Relaxed structures: BaS2

Shear strain was applied to BaS2 between [100] and [010]. The strain is the decrease of the right angle between them, in hundredths of a radian. Only the atoms relaxed in the strained cells.

BaS2 (C2/c), relaxed in AM05 (VASP):
{"group": "C2/c", "cell": {"a": 9.169, "b": 4.744, "c": 9.007, "beta": 117.93}, "sites": [["Ba", "4e", 0, 0.1389, 0.75], ["S", "8f", 0.1599, 0.3559, 0.5204]]}

BaS2 (C2/c), +2.25% shear strain between [100] and [010], relaxed in PBE (GPAW):
{"group": "P-1", "cell": {"a": 4.823, "b": 5.201, "c": 8.408, "alpha": 80.15, "beta": 73.4, "gamma": 63.67}, "sites": [["Ba", "2i", 0.1391, 0.2513, 0.751], ["S", "2i", 0.1953, 0.8027, 0.5186], ["S", "2i", 0.4817, 0.2991, 0.0225]]}

BaS2 (C2/c), +4.5% shear strain between [100] and [010], relaxed in PBE (GPAW):
{"group": "P-1", "cell": {"a": 4.824, "b": 5.153, "c": 8.406, "alpha": 80.42, "beta": 73.45, "gamma": 64.7}, "sites": [["Ba", "2i", 0.1382, 0.2526, 0.752], ["S", "2i", 0.1946, 0.8045, 0.5167], ["S", "2i", 0.4809, 0.2972, 0.0244]]}

BaS2 (C2/c), +6.75% shear strain between [100] and [010], relaxed in PBE (GPAW):
{"group": "P-1", "cell": {"a": 4.826, "b": 5.106, "c": 8.403, "alpha": 80.69, "beta": 73.51, "gamma": 65.73}, "sites": [["Ba", "2i", 0.1374, 0.2541, 0.753], ["S", "2i", 0.1939, 0.8064, 0.5148], ["S", "2i", 0.4803, 0.2954, 0.0263]]}

BaS2 (C2/c), +6.75% shear strain between [100] and [010], relaxed in AM05 (VASP):
{"group": "P-1", "cell": {"a": 4.746, "b": 5.02, "c": 8.305, "alpha": 81.01, "beta": 73.58, "gamma": 65.73}, "sites": [["Ba", "2i", 0.1363, 0.254, 0.7531], ["S", "2i", 0.1939, 0.8051, 0.5146], ["S", "2i", 0.4823, 0.2938, 0.026]]}
